Relaxed structures: Al2O3

One point defect at a time was put into Al2O3: O vacancy (site 2 of 3); O interstitial; H interstitial. The perfect cell has 60 atoms. Its lattice was held, and the atoms relaxed.

A neutral O vacancy (site 2 of 3) in Al2O3 (C2/m), 60-atom cell, relaxed in PBE:
59
Lattice="4.5898 4.4111 5.5047 -4.5898 4.4111 -5.5047 -7.3455 4.4111 5.4981" pbc="T T T"
O -3.3 4.407 -2.389
Al -7.487 5.881 -1.776
Al -1.461 4.407 -1.741
Al -1.461 7.356 -1.741
Al -4.666 4.545 -1.141
Al -4.666 7.218 -1.141
O -1.752 2.932 -0.596
O -1.757 5.881 -0.602
O -7.677 7.325 -0.609
O -4.217 4.413 0.599
O -4.217 7.35 0.599
O -10.171 8.823 0.591
Al -1.35 2.939 1.124
Al -1.353 5.881 1.117
Al -7.318 7.346 1.13
Al -1.35 8.824 1.124
O -0.416 4.411 1.412
O -6.371 5.881 1.421
O -0.416 7.352 1.412
O -6.389 8.821 1.417
O -0.419 1.47 1.468
Al -4.506 5.881 1.742
Al -4.532 8.815 1.721
Al 1.458 1.47 1.756
Al 1.443 4.409 1.753
Al 1.443 7.354 1.753
O -2.662 2.921 2.383
O -2.656 5.881 2.379
O -8.635 7.346 2.373
O -2.662 8.842 2.383
O -8.633 10.293 2.375
O 1.29 2.945 3.115
O -4.661 4.403 3.131
O 1.289 5.881 3.12
O -4.661 7.36 3.131
O -4.699 10.293 3.123
Al -2.798 4.41 3.757
Al -8.794 5.881 3.753
Al -2.798 7.353 3.757
O -0.947 4.376 4.083
O -6.927 5.881 4.081
O -0.947 7.387 4.083
O -6.939 8.815 4.079
O -6.939 11.77 4.079
Al -5.987 4.411 4.373
Al -0.027 5.881 4.372
Al -5.987 7.352 4.373
Al -6.017 10.293 4.379
O 2.837 4.419 4.909
O -3.115 5.881 4.899
O -3.087 8.849 4.896
O 0.369 5.881 6.103
O -5.581 7.351 6.096
O -5.587 10.293 6.095
Al -2.736 5.881 6.629
Al -2.728 8.827 6.635
O -1.799 7.353 6.921
Al 0.058 7.359 7.226
O -4.045 8.828 7.878

A neutral O interstitial in Al2O3 (C2/m), 60-atom cell, relaxed in PBE:
61
Lattice="4.5898 4.4111 5.5047 -4.5898 4.4111 -5.5047 -7.3455 4.4111 5.4981" pbc="T T T"
O -3.271 4.399 -2.312
Al -7.372 5.857 -1.801
O -5.513 5.863 -1.46
Al -4.601 4.409 -1.11
Al -4.649 7.36 -1.105
O -7.48 7.323 -0.708
O -1.713 2.916 -0.584
O -1.719 5.875 -0.596
O -9.149 8.318 0.096
O -4.205 4.426 0.59
O -4.219 7.365 0.602
O -10.454 8.854 0.751
Al -1.327 2.929 1.127
Al -1.348 5.858 1.129
Al -7.42 7.395 1.073
Al -1.335 8.806 1.144
O -0.392 4.398 1.426
O -6.421 5.926 1.408
O -6.41 8.827 1.416
O -0.397 1.459 1.455
O -0.422 7.321 1.468
Al -4.545 5.895 1.728
Al 1.464 4.403 1.774
Al -4.553 8.822 1.754
Al 1.432 1.552 1.889
Al 1.409 7.273 1.883
O -2.657 2.936 2.324
O -2.663 5.89 2.356
O -8.642 7.324 2.436
O -2.663 8.821 2.372
O -8.64 10.281 2.374
O -4.648 4.427 3.036
O -4.669 7.361 3.123
O -4.659 10.304 3.139
O 1.301 2.953 3.173
O 1.306 5.861 3.173
Al -2.783 4.437 3.7
Al -2.808 7.366 3.743
Al -8.731 5.862 3.78
Al -8.758 8.802 3.777
Al -8.746 11.764 3.784
O -0.934 4.437 4.045
O -6.859 5.84 4.11
O -0.945 7.36 4.084
O -6.897 8.813 4.106
O -6.894 11.752 4.106
Al -5.888 4.366 4.34
Al -0.021 5.89 4.403
Al -5.96 7.337 4.398
Al -5.952 10.284 4.414
O 2.87 4.402 4.928
O -3.083 5.921 4.863
O -3.126 8.832 4.895
O 0.368 5.877 6.119
O -5.572 7.339 6.136
O -5.584 10.275 6.153
Al -2.741 5.891 6.603
Al -2.725 8.841 6.623
O -1.796 7.361 6.923
Al 0.078 7.364 7.235
O -4.027 8.81 7.905

A neutral H interstitial in Al2O3 (C2/m), 60-atom cell, relaxed in PBE:
61
Lattice="4.5898 4.4111 5.5047 -4.5898 4.4111 -5.5047 -7.3455 4.4111 5.4981" pbc="T T T"
O -3.298 4.411 -2.39
Al -7.398 5.875 -1.761
O -5.535 5.879 -1.437
Al -4.604 4.411 -1.126
Al -4.612 7.353 -1.122
O -1.766 2.943 -0.598
O -1.766 5.88 -0.598
O -7.683 7.333 -0.643
O -4.227 4.411 0.599
O -4.18 7.35 0.59
O -10.213 8.822 0.584
H -8.66 8.822 0.68
Al -1.353 2.945 1.119
Al -1.353 5.878 1.119
Al -7.346 7.413 1.107
Al -1.346 8.822 1.115
O -0.407 1.472 1.409
O -0.402 4.411 1.408
O -6.398 5.909 1.407
O -0.407 7.35 1.409
O -6.307 8.822 1.441
Al -4.531 5.891 1.732
Al -4.488 8.822 1.736
Al 1.435 1.503 1.783
Al 1.435 7.32 1.783
O -2.665 2.947 2.36
O -2.665 5.875 2.36
O -8.645 7.33 2.406
O -2.651 8.822 2.371
O -8.645 10.315 2.406
O 1.287 2.948 3.124
O -4.679 4.411 3.118
O 1.287 5.874 3.124
O -4.659 7.348 3.12
O -4.659 10.296 3.12
Al -2.809 4.411 3.731
Al -2.808 7.359 3.744
Al -8.788 5.883 3.752
Al -8.787 8.822 3.762
Al -8.788 11.761 3.752
O -0.953 4.411 4.075
O -6.928 5.89 4.084
O -0.946 7.354 4.067
O -6.924 8.822 4.088
O -6.928 11.755 4.084
Al -6.009 4.411 4.329
Al -0.022 5.88 4.383
Al -5.973 7.355 4.369
Al -5.973 10.29 4.369
O 2.841 4.411 4.899
O -3.093 5.9 4.861
O -3.123 8.822 4.891
O 0.41 5.884 6.095
O -5.574 7.345 6.098
O -5.574 10.299 6.098
Al -2.756 5.821 6.612
Al -2.721 8.822 6.617
O -1.808 7.324 6.912
Al 0.059 7.342 7.237
Al -5.887 8.822 7.236
O -4.04 8.822 7.878
